Relaxed structures: Fe8Ir

In Fe8Ir, a fraction x of the Ir atoms was replaced by Au. Every composition used one cell of 18 atoms with 2 of these sites, and the atoms and the lattice relaxed.

Fe8Ir (C2/m), spin-polarized, relaxed in PBEsol:
{"group": "C2/m", "cell": {"a": 8.99, "b": 8.54, "c": 2.827, "beta": 108.27}, "sites": [["Fe", "4g", 0, 0.3353, 0], ["Fe", "4i", 0.1647, 0.5, 0.6647], ["Fe", "8j", 0.1714, 0.1714, 0.6713], ["Ir", "2a", 0, 0, 0]]}

Fe8Au (C2/m), spin-polarized, relaxed in PBEsol:
{"group": "C2/m", "cell": {"a": 9.008, "b": 8.51, "c": 2.962, "beta": 109.18}, "sites": [["Au", "2a", 0, 0, 0], ["Fe", "4g", 0, 0.3363, 0], ["Fe", "4i", 0.1637, 0.5, 0.6636], ["Fe", "8j", 0.1754, 0.1754, 0.6753]]}
